Relaxed structures: TiPtSi2

In TiPtSi2, one Pt atom in 8 (site 2 of 4) was replaced by Ag or Au. All runs used one cell of 32 atoms, in which the atoms and the lattice relaxed.

Ag substituting for Pt (site 2 of 4) in TiPtSi2 (Pm), 1 in 8, relaxed in PBEsol:
32
Lattice="-5.6007 3.3806 -0.0081 5.6007 3.3806 0.0081 -0.0195 -3.3806 -12.8811" pbc="T T T"
Si -1.804 -0.059 -12.448
Si 3.797 0.059 -12.44
Pt 0.01 -1.69 -11.653
Pt -0.097 1.69 -11.677
Ag -2.856 1.69 -10.774
Pt 2.77 1.69 -10.827
Si 0.879 0.058 -10.055
Si 0.879 3.322 -10.055
Si -0.968 -1.69 -9.257
Si -0.922 1.69 -9.211
Pt -2.775 0.005 -8.415
Pt 2.826 -0.005 -8.407
Ti 0.078 -0.008 -7.641
Ti 0.078 3.389 -7.641
Si -3.631 1.69 -6.88
Si 1.966 1.69 -6.874
Si -1.897 0.001 -6.02
Si -1.897 3.38 -6.02
Pt -0.067 1.69 -5.317
Pt -0.07 5.071 -5.313
Ti -2.962 1.69 -4.432
Ti 2.634 1.69 -4.425
Si 0.79 -0.005 -3.699
Si 0.79 3.385 -3.699
Si -0.935 1.69 -2.921
Si -0.947 5.071 -2.916
Ti -2.773 3.369 -1.995
Ti 2.828 3.392 -1.987
Ti 0.106 0 -1.243
Ti 0.106 3.381 -1.243
Si 1.881 1.69 -0.332
Si 1.871 5.071 -0.281

Au substituting for Pt (site 2 of 4) in TiPtSi2 (Pm), 1 in 8, relaxed in PBEsol:
32
Lattice="-5.5926 3.3958 -0.009 5.5926 3.3958 0.009 -0.0215 -3.3958 -12.8546" pbc="T T T"
Si -1.811 -0.05 -12.409
Si 3.782 0.05 -12.4
Pt -0.057 1.698 -11.658
Pt -0.017 -1.698 -11.642
Au -2.836 1.698 -10.778
Pt 2.767 1.698 -10.796
Si 0.889 0.046 -10.04
Si 0.889 3.35 -10.04
Si -0.961 -1.698 -9.237
Si -0.936 1.698 -9.192
Pt -2.775 -0.004 -8.39
Pt 2.817 0.004 -8.381
Ti 0.073 -0.009 -7.629
Ti 0.073 3.405 -7.629
Si -3.629 1.698 -6.869
Si 1.96 1.698 -6.856
Si -1.898 0 -6
Si -1.898 3.395 -6
Pt -0.074 1.698 -5.306
Pt -0.073 5.094 -5.305
Ti -2.965 1.698 -4.419
Ti 2.625 1.698 -4.41
Si 0.783 -0.001 -3.695
Si 0.783 3.397 -3.695
Si -0.935 1.698 -2.907
Si -0.944 5.094 -2.911
Ti -2.765 3.389 -1.99
Ti 2.828 3.402 -1.981
Ti 0.103 -0.008 -1.239
Ti 0.103 3.404 -1.239
Si 1.871 1.698 -0.342
Si 1.884 5.094 -0.29
